Relaxed structures: AlB2N2P

One point defect at a time was put into AlB2N2P: B vacancy (next to 4 N); N vacancy (next to 4 B); P vacancy. The perfect cell has 30 atoms. Its lattice was held, and the atoms relaxed.

AlB2N2P (Imm2), relaxed in PBEsol (VASP):
{"group": "Imm2", "cell": {"a": 2.662, "b": 2.928, "c": 13.907}, "sites": [["Al", "2a", 0, 0, 0.972], ["B", "2a", 0, 0, 0.3246], ["B", "2a", 0, 0, 0.6989], ["N", "2b", 0, 0.5, 0.2606], ["N", "2b", 0, 0.5, 0.8848], ["P", "2b", 0, 0.5, 0.6091]]}

A neutral B vacancy (next to 4 N) in AlB2N2P (Imm2), 30-atom cell, relaxed in PBEsol (VASP):
29
Lattice="-5.3232 2.9277 0 -2.6616 -5.8554 0 -3.9924 -1.4638 6.9534" pbc="T T T"
P -3.992 0 1.438
P -3.912 -5.853 1.465
P -6.734 -0.003 1.465
P -4.123 -2.95 1.613
P -6.523 -2.905 1.613
B -6.654 1.464 2.747
B -6.63 -4.42 2.788
B -4.029 -4.423 2.837
B -6.617 -1.432 2.837
B -4.016 -1.435 2.788
N -5.342 -4.713 3.511
N -5.305 -1.143 3.511
N -7.982 -4.331 3.603
N -2.664 -1.525 3.603
N -7.985 -1.464 3.652
B -5.368 -5.908 4.456
B -8.048 -2.915 4.543
B -7.921 -0.012 4.543
B -5.278 0.053 4.456
N -9.444 -2.955 5.32
N -6.525 0.027 5.32
N -6.654 -5.855 5.367
N -7.019 -2.908 5.6
N -8.95 -0.02 5.6
Al -9.316 -4.392 6.483
Al -6.672 -4.375 6.514
Al -9.304 -1.517 6.491
Al -3.974 -1.481 6.514
Al -6.666 -1.411 6.491

A neutral N vacancy (next to 4 B) in AlB2N2P (Imm2), 30-atom cell, relaxed in PBEsol (VASP):
29
Lattice="-5.3232 2.9277 0 -2.6616 -5.8554 0 -3.9924 -1.4638 6.9534" pbc="T T T"
P -6.654 0 1.422
P -4.079 -5.827 1.633
P -6.567 -2.956 1.633
P -4.178 -3.002 1.618
P -3.806 0.074 1.618
B -6.821 -4.399 2.753
B -3.826 -4.384 2.753
B -3.992 -1.464 2.755
B -6.604 -1.417 2.754
B -6.704 1.417 2.754
N -8.044 -4.402 3.622
N -2.689 -1.595 3.636
N -7.926 -1.453 3.622
N -5.295 -1.332 3.636
B -7.985 -2.928 4.432
B -7.981 -0.042 4.529
B -5.327 0.042 4.529
B -5.353 -6.187 4.592
B -5.294 -2.596 4.592
N -6.609 -2.958 5.191
N -9.36 -2.897 5.191
N -6.643 -5.845 5.356
N -4.003 -2.938 5.356
N -6.654 0 5.383
Al -9.341 -4.317 6.505
Al -6.749 -4.301 6.526
Al -9.221 -1.555 6.526
Al -6.629 -1.539 6.505
Al -3.992 -1.464 6.639

A neutral P vacancy in AlB2N2P (Imm2), 30-atom cell, relaxed in PBEsol (VASP):
29
Lattice="-5.3232 2.9277 0 -2.6616 -5.8554 0 -3.9924 -1.4638 6.9534" pbc="T T T"
P -4.115 -5.521 1.532
P -6.596 -2.989 1.458
P -3.87 -0.334 1.532
P -6.712 0.061 1.458
B -6.649 -4.484 2.735
B -6.654 -1.464 2.743
B -6.659 1.557 2.735
B -3.997 -3.934 2.837
B -3.988 -1.922 2.837
N -7.985 -4.392 3.567
N -5.343 -4.355 3.63
N -5.33 -1.505 3.619
N -2.641 -1.501 3.63
N -7.978 -1.423 3.619
B -5.323 -5.855 4.513
B -7.997 -2.905 4.503
B -5.363 -2.939 4.531
B -7.945 0.011 4.531
B -5.311 -0.023 4.503
N -6.635 -5.856 5.343
N -9.335 -2.927 5.343
N -6.665 -2.932 5.352
N -3.992 -2.928 5.386
N -6.643 0.004 5.352
Al -6.654 -1.464 6.508
Al -9.151 -4.395 6.615
Al -6.818 -4.388 6.615
Al -9.308 -1.48 6.568
Al -4 -1.447 6.568
